Triclinic KScTeSe from first principles

This crystal was derived from KScS2 (R-3m) by replacing S by Se, then replacing 50% of the Se by Te in an ordered pattern.

The geometry is from r2SCAN (our DFT code, 500 eV cutoff). Values from the hybrid HSE06 (our DFT code) and PBEsol (our DFT code) follow a separate relaxation.

Computing times, on virtual CPUs of a shared AMD EPYC server
Method | k-points | One run
r2SCAN (our DFT code) | 4×4×3 | 2.4 min on 1 CPU
PBEsol (our DFT code) | 4×4×3 | 80 s on 1 CPU
r2SCAN+D3(BJ)-ATM (our DFT code) | 4×4×3 | 73 s on 1 CPU
TM (VASP) | 4×4×3 | not given
DD-r2SCANH (VASP) | 2×2×2 | not given
HSE06 (our DFT code) | 3×3×2 | 1.7 min on 2 CPUs
One run is the wall time to compute the 12-atom cell from scratch, at fixed geometry with those k-points, plus any analysis of its bands, orbitals and charges, which differs between methods. One run of DD-r2SCANH (VASP) leaves out the run for its permittivity. Semilocal runs correct the energies, forces and stresses of HSE06 (our DFT code) for a coarse k-mesh, and a single run's time leaves them out.

Spin-orbit coupling is left out of the properties listed below, though the crystal holds Te. The HSE06 k-mesh is coarse, which can put its gap about 0.05 eV off.

Triclinic, P1 (No. 1), with a = 7.189 Å, b = 7.193 Å, c = 8.231 Å, α = 72.8°, β = 81.4°, γ = 60.1°
Te (0.008, 0.233, 0.296), (0.334, 0.566, 0.296), (0.326, 0.101, 0.710)
Se (0.662, 0.899, 0.318), (0.667, 0.433, 0.689), (0.003, 0.769, 0.690)
K (0.973, 0.001, 0.997), (0.346, 0.339, 0.992), (0.681, 0.666, 0.993)
Sc (0.976, 0.522, 0.506), (0.346, 0.819, 0.507), (0.679, 0.152, 0.506)

Property | r2SCAN | HSE06 | PBEsol
Band gap (eV) | 1.39 | 1.89 | 0.91
Formation energy (eV/atom) | −1.674 | −1.632 | −1.428
Volume per atom (Å³) | 29.37 | 29.38 | 28.31
Mean static permittivity | 14.4 | n/a | 16.3
Bulk modulus (GPa) | n/a | 36 | 37
Harmonic-mean hole mass (m_e) | 0.39 | 0.36 | 0.33

In r2SCAN the gap is indirect; the valence edge is mainly Te p and Se p; the conduction edge is mainly Sc d.

At 0 K, r2SCAN finds no imaginary vibration at the zone centre. Its r2SCAN energy of mixing from KScSe2 and KScTe2 in the R-3m structure is +19 meV/atom.